Relaxed structures: ReWMo2O12

A uniaxial stress strained ReWMo2O12 along [001]. Positive strain is tensile. The atoms and the rest of the lattice relaxed, so that the only stress is the imposed one.

ReWMo2O12 (I4mm), -1.2% uniaxial strain along [001], relaxed in PBEsol (VASP):
{"group": "I4mm", "cell": {"a": 7.533, "c": 7.675}, "sites": [["Mo", "4b", 0, 0.5, 0.4733], ["O", "2a", 0, 0, 0.2596], ["O", "2a", 0, 0, 0.7539], ["O", "4b", 0, 0.5, 0.2452], ["O", "8d", 0, 0.2475, 0.5004], ["O", "8d", 0, 0.2507, 0.0001], ["Re", "2a", 0, 0, 0.5217], ["W", "2a", 0, 0, 0.0254]]}

ReWMo2O12 (I4mm), +1.2% uniaxial strain along [001], relaxed in PBEsol (VASP):
{"group": "I4mm", "cell": {"a": 7.5, "c": 7.861}, "sites": [["Mo", "4b", 0, 0.5, 0.4673], ["O", "2a", 0, 0, 0.2596], ["O", "2a", 0, 0, 0.7518], ["O", "4b", 0, 0.5, 0.2464], ["O", "8d", 0, 0.2476, 0.5], ["O", "8d", 0, 0.2505, 0.0003], ["Re", "2a", 0, 0, 0.5271], ["W", "2a", 0, 0, 0.0332]]}

ReWMo2O12 (I4mm), +2.4% uniaxial strain along [001], relaxed in PBEsol (VASP):
{"group": "I4mm", "cell": {"a": 7.482, "c": 7.955}, "sites": [["Mo", "4b", 0, 0.5, 0.4644], ["O", "2a", 0, 0, 0.2597], ["O", "2a", 0, 0, 0.75], ["O", "4b", 0, 0.5, 0.2472], ["O", "8d", 0, 0.2478, 0.4995], ["O", "8d", 0, 0.2503, 0.0006], ["Re", "2a", 0, 0, 0.5294], ["W", "2a", 0, 0, 0.0372]]}

ReWMo2O12 (I4mm), +2.4% uniaxial strain along [001], other dimensions held, relaxed in PBEsol (VASP):
{"group": "I4mm", "cell": {"a": 7.517, "c": 7.955}, "sites": [["Mo", "4b", 0, 0.5, 0.4659], ["O", "2a", 0, 0, 0.2585], ["O", "2a", 0, 0, 0.749], ["O", "4b", 0, 0.5, 0.2485], ["O", "8d", 0, 0.2476, 0.4994], ["O", "8d", 0, 0.2503, 0.0006], ["Re", "2a", 0, 0, 0.528], ["W", "2a", 0, 0, 0.0356]]}
